Relaxed structures: Ca2AuN

Hydrostatic pressure was applied to Ca2AuN. The atoms and the lattice relaxed at each pressure.

Ca2AuN (Fm-3m), unstable to distortion according to a learned potential, relaxed in PBEsol (GPAW):
{"group": "Fm-3m", "cell": {"a": 6.668}, "sites": [["Au", "4a", 0, 0, 0], ["Ca", "8c", 0.25, 0.25, 0.25], ["N", "4b", 0, 0, 0.5]]}

Ca2AuN (Fm-3m), unstable to distortion according to a learned potential, relaxed in LAK (VASP):
{"group": "Fm-3m", "cell": {"a": 6.782}, "sites": [["Au", "4a", 0, 0, 0], ["Ca", "8c", 0.25, 0.25, 0.25], ["N", "4b", 0, 0, 0.5]]}

Ca2AuN (Fm-3m), unstable to distortion according to a learned potential, relaxed in PBE (CP2K):
{"group": "Fm-3m", "cell": {"a": 6.802}, "sites": [["Au", "4a", 0, 0, 0], ["Ca", "8c", 0.25, 0.25, 0.25], ["N", "4b", 0, 0, 0.5]]}

Ca2AuN (Fm-3m), at 2.5 GPa, relaxed in r2SCAN (VASP):
{"group": "Fm-3m", "cell": {"a": 6.642}, "sites": [["Au", "4a", 0, 0, 0], ["Ca", "8c", 0.25, 0.25, 0.25], ["N", "4b", 0, 0, 0.5]]}

Ca2AuN (Fm-3m), at 2.5 GPa, relaxed in PBEsol (GPAW):
{"group": "Fm-3m", "cell": {"a": 6.595}, "sites": [["Au", "4a", 0, 0, 0], ["Ca", "8c", 0.25, 0.25, 0.25], ["N", "4b", 0, 0, 0.5]]}

Ca2AuN (Fm-3m), at 2.5 GPa, relaxed in PBE (CP2K):
{"group": "Fm-3m", "cell": {"a": 6.718}, "sites": [["Au", "4a", 0, 0, 0], ["Ca", "8c", 0.25, 0.25, 0.25], ["N", "4b", 0, 0, 0.5]]}

Ca2AuN (Fm-3m), at 5 GPa, relaxed in r2SCAN (VASP):
{"group": "Fm-3m", "cell": {"a": 6.578}, "sites": [["Au", "4a", 0, 0, 0], ["Ca", "8c", 0.25, 0.25, 0.25], ["N", "4b", 0, 0, 0.5]]}

Ca2AuN (Fm-3m), at 5 GPa, relaxed in PBEsol (GPAW):
{"group": "Fm-3m", "cell": {"a": 6.531}, "sites": [["Au", "4a", 0, 0, 0], ["Ca", "8c", 0.25, 0.25, 0.25], ["N", "4b", 0, 0, 0.5]]}

Ca2AuN (Fm-3m), at 5 GPa, relaxed in PBE (CP2K):
{"group": "Fm-3m", "cell": {"a": 6.646}, "sites": [["Au", "4a", 0, 0, 0], ["Ca", "8c", 0.25, 0.25, 0.25], ["N", "4b", 0, 0, 0.5]]}

Ca2AuN (Fm-3m), at 7.5 GPa, relaxed in r2SCAN (VASP):
{"group": "Fm-3m", "cell": {"a": 6.522}, "sites": [["Au", "4a", 0, 0, 0], ["Ca", "8c", 0.25, 0.25, 0.25], ["N", "4b", 0, 0, 0.5]]}

Ca2AuN (Fm-3m), at 7.5 GPa, relaxed in PBEsol (GPAW):
{"group": "Fm-3m", "cell": {"a": 6.475}, "sites": [["Au", "4a", 0, 0, 0], ["Ca", "8c", 0.25, 0.25, 0.25], ["N", "4b", 0, 0, 0.5]]}

Ca2AuN (Fm-3m), at 7.5 GPa, relaxed in PBE (CP2K):
{"group": "Fm-3m", "cell": {"a": 6.583}, "sites": [["Au", "4a", 0, 0, 0], ["Ca", "8c", 0.25, 0.25, 0.25], ["N", "4b", 0, 0, 0.5]]}

Ca2AuN (Fm-3m), at 10 GPa, relaxed in r2SCAN (VASP):
{"group": "Fm-3m", "cell": {"a": 6.471}, "sites": [["Au", "4a", 0, 0, 0], ["Ca", "8c", 0.25, 0.25, 0.25], ["N", "4b", 0, 0, 0.5]]}

Ca2AuN (Fm-3m), at 10 GPa, relaxed in PBEsol (GPAW):
{"group": "Fm-3m", "cell": {"a": 6.425}, "sites": [["Au", "4a", 0, 0, 0], ["Ca", "8c", 0.25, 0.25, 0.25], ["N", "4b", 0, 0, 0.5]]}

Ca2AuN (Fm-3m), at 10 GPa, relaxed in PBE (CP2K):
{"group": "Fm-3m", "cell": {"a": 6.527}, "sites": [["Au", "4a", 0, 0, 0], ["Ca", "8c", 0.25, 0.25, 0.25], ["N", "4b", 0, 0, 0.5]]}
